Relaxed structures: SrPtWO6

In SrPtWO6, every Sr atom was replaced by Ca, Ba or Pb. Each began in the structure of SrPtWO6, and the atoms and the lattice relaxed within its symmetry.

SrPtWO6 (P312), relaxed in LDA (our DFT code):
{"group": "P312", "cell": {"a": 5.209, "c": 5.182}, "sites": [["O", "6l", 0.3797, 0.0107, 0.2948], ["Pt", "1d", "1/3", "2/3", 0.5], ["Sr", "1a", 0, 0, 0], ["W", "1f", "2/3", "1/3", 0.5]]}

SrPtWO6 (P312), relaxed in r2SCAN0+SOC (our DFT code):
{"group": "P312", "cell": {"a": 5.21, "c": 5.314}, "sites": [["O", "6l", 0.3812, 0.0126, 0.3004], ["Pt", "1d", "1/3", "2/3", 0.5], ["Sr", "1a", 0, 0, 0], ["W", "1f", "2/3", "1/3", 0.5]]}

CaPtWO6 (P312), relaxed in PBEsol (VASP):
{"group": "P312", "cell": {"a": 5.194, "c": 4.989}, "sites": [["Ca", "1a", 0, 0, 0], ["O", "6l", 0.3715, 0.0117, 0.2844], ["Pt", "1d", "1/3", "2/3", 0.5], ["W", "1f", "2/3", "1/3", 0.5]]}

CaPtWO6 (P312), relaxed in LDA (our DFT code):
{"group": "P312", "cell": {"a": 5.153, "c": 4.865}, "sites": [["Ca", "1a", 0, 0, 0], ["O", "6l", 0.3711, 0.0111, 0.2817], ["Pt", "1d", "1/3", "2/3", 0.5], ["W", "1f", "2/3", "1/3", 0.5]]}

CaPtWO6 (P312), relaxed in r2SCAN0+SOC (our DFT code):
{"group": "P312", "cell": {"a": 5.165, "c": 4.976}, "sites": [["Ca", "1a", 0, 0, 0], ["O", "6l", 0.3733, 0.0129, 0.2879], ["Pt", "1d", "1/3", "2/3", 0.5], ["W", "1f", "2/3", "1/3", 0.5]]}

BaPtWO6 (P312), relaxed in PBEsol (VASP):
{"group": "P312", "cell": {"a": 5.291, "c": 5.636}, "sites": [["Ba", "1a", 0, 0, 0], ["O", "6l", 0.3862, 0.0112, 0.3084], ["Pt", "1d", "1/3", "2/3", 0.5], ["W", "1f", "2/3", "1/3", 0.5]]}

BaPtWO6 (P312), relaxed in LDA (our DFT code):
{"group": "P312", "cell": {"a": 5.249, "c": 5.546}, "sites": [["Ba", "1a", 0, 0, 0], ["O", "6l", 0.3863, 0.0105, 0.3075], ["Pt", "1d", "1/3", "2/3", 0.5], ["W", "1f", "2/3", "1/3", 0.5]]}

BaPtWO6 (P312), relaxed in r2SCAN0+SOC (our DFT code):
{"group": "P312", "cell": {"a": 5.247, "c": 5.703}, "sites": [["Ba", "1a", 0, 0, 0], ["O", "6l", 0.3878, 0.0125, 0.313], ["Pt", "1d", "1/3", "2/3", 0.5], ["W", "1f", "2/3", "1/3", 0.5]]}

PbPtWO6 (P312), relaxed in PBEsol (VASP) (doubtful: two programs disagree under PBEsol):
{"group": "P312", "cell": {"a": 5.274, "c": 5.252}, "sites": [["O", "6l", 0.3819, 0.0107, 0.2957], ["Pb", "1a", 0, 0, 0], ["Pt", "1d", "1/3", "2/3", 0.5], ["W", "1f", "2/3", "1/3", 0.5]]}

PbPtWO6 (P312), relaxed in r2SCAN (our DFT code) (doubtful: two programs disagree under PBEsol):
{"group": "P312", "cell": {"a": 5.276, "c": 5.292}, "sites": [["O", "6l", 0.3833, 0.0121, 0.2978], ["Pb", "1a", 0, 0, 0], ["Pt", "1d", "1/3", "2/3", 0.5], ["W", "1f", "2/3", "1/3", 0.5]]}

PbPtWO6 (P312), relaxed in LDA (our DFT code):
{"group": "P312", "cell": {"a": 5.236, "c": 5.148}, "sites": [["O", "6l", 0.3821, 0.0101, 0.2941], ["Pb", "1a", 0, 0, 0], ["Pt", "1d", "1/3", "2/3", 0.5], ["W", "1f", "2/3", "1/3", 0.5]]}

PbPtWO6 (P312), relaxed in r2SCAN0+SOC (our DFT code):
{"group": "P312", "cell": {"a": 5.229, "c": 5.303}, "sites": [["O", "6l", 0.3831, 0.0121, 0.3004], ["Pb", "1a", 0, 0, 0], ["Pt", "1d", "1/3", "2/3", 0.5], ["W", "1f", "2/3", "1/3", 0.5]]}

CaPtWO6 (P312), held on the lattice of SrPtWO6, relaxed in HSE06 (our DFT code):
{"group": "P312", "cell": {"a": 5.23, "c": 5.35}, "sites": [["Ca", "1a", 0, 0, 0], ["O", "6l", 0.3751, 0.0134, 0.3005], ["Pt", "1d", "1/3", "2/3", 0.5], ["W", "1f", "2/3", "1/3", 0.5]]}

CaPtWO6 (P312), held on the lattice of SrPtWO6, relaxed in PBEsol (VASP):
{"group": "P312", "cell": {"a": 5.251, "c": 5.301}, "sites": [["Ca", "1a", 0, 0, 0], ["O", "6l", 0.3732, 0.0125, 0.2965], ["Pt", "1d", "1/3", "2/3", 0.5], ["W", "1f", "2/3", "1/3", 0.5]]}

CaPtWO6 (P312), held on the lattice of SrPtWO6, relaxed in r2SCAN (our DFT code):
{"group": "P312", "cell": {"a": 5.254, "c": 5.322}, "sites": [["Ca", "1a", 0, 0, 0], ["O", "6l", 0.3745, 0.0139, 0.2979], ["Pt", "1d", "1/3", "2/3", 0.5], ["W", "1f", "2/3", "1/3", 0.5]]}

CaPtWO6 (P312), held on the lattice of SrPtWO6, relaxed in LDA (our DFT code):
{"group": "P312", "cell": {"a": 5.209, "c": 5.183}, "sites": [["Ca", "1a", 0, 0, 0], ["O", "6l", 0.3723, 0.0119, 0.2945], ["Pt", "1d", "1/3", "2/3", 0.5], ["W", "1f", "2/3", "1/3", 0.5]]}

CaPtWO6 (P312), held on the lattice of SrPtWO6, relaxed in r2SCAN0+SOC (our DFT code):
{"group": "P312", "cell": {"a": 5.21, "c": 5.314}, "sites": [["Ca", "1a", 0, 0, 0], ["O", "6l", 0.3749, 0.0136, 0.3001], ["Pt", "1d", "1/3", "2/3", 0.5], ["W", "1f", "2/3", "1/3", 0.5]]}
